Hexagonal NaZnSb from first principles

The starting structure is a calculated one from the Alexandria database (agm002166524).

Method
VASP relaxed the cell in PBEsol, with PBE PAW potentials (Na_pv, Zn, Sb), a 450 eV cutoff, Gaussian smearing of 0.1 eV. That geometry also served for r2SCAN (GPAW) and mTASK (VASP). A copy was also relaxed with the machine-learned potential PET-OMat-S.

Computing times, on virtual CPUs of a shared Intel Xeon server
Method | k-points | One run
PBEsol (VASP) | 10×10×6 | not given
r2SCAN (GPAW) | 10×10×6 | 3 min on 6 CPUs
mTASK (VASP) | 10×10×6 | not given
HSE06 (VASP) | 10×10×6 | not given
PET-OMat-S | n/a | under 1 s on 1 CPU
One run is the wall time to compute the 6-atom cell from scratch, at fixed geometry with those k-points, plus any analysis of its bands, orbitals and charges, which differs between methods. HSE06 (VASP) takes its exact exchange from every second k-point along each axis.

Spin-orbit coupling is left out of the properties listed below, though the crystal holds Sb. mTASK is a more strongly nonlocal form of the meta-GGA TASK, made for the gaps of low-dimensional materials.

Structure
The crystal is hexagonal (P63mc). Its primitive cell in POSCAR format:
NaZnSb
1.0
4.5662 0 0
-2.2831 3.9544 0
0 0 7.3685
Na Zn Sb
2 2 2
Direct
0 0 0.0006
0 0 0.5006
0.3333 0.6667 0.1771
0.6667 0.3333 0.6771
0.3333 0.6667 0.7841
0.6667 0.3333 0.2841

Properties
Property | Method and value
Band gap (eV) | PBEsol gives 0.00, r2SCAN gives 0.38, mTASK gives 0.77
Formation energy (eV/atom) | PBEsol gives −0.284, PET-OMat-S gives −0.305
Volume per atom (Å³) | PBEsol gives 22.18, PET-OMat-S gives 23.32
Bulk modulus (GPa) | PBEsol gives 45, PET-OMat-S gives 41
Shear modulus (GPa) | PBEsol gives 30, PET-OMat-S gives 25
Debye temperature from elasticity (K) | PBEsol gives 282, PET-OMat-S gives 261
Highest TO phonon at Γ (cm⁻¹) | PBEsol gives 194, PET-OMat-S gives 181

It has no band gap in PBEsol.

Experiment
A sample of this composition has been made, with a cell that fits P4/nmm (Gvozdetskyi et al., 2018).

Stability
At 0 K, PBEsol finds no imaginary vibration at the zone centre.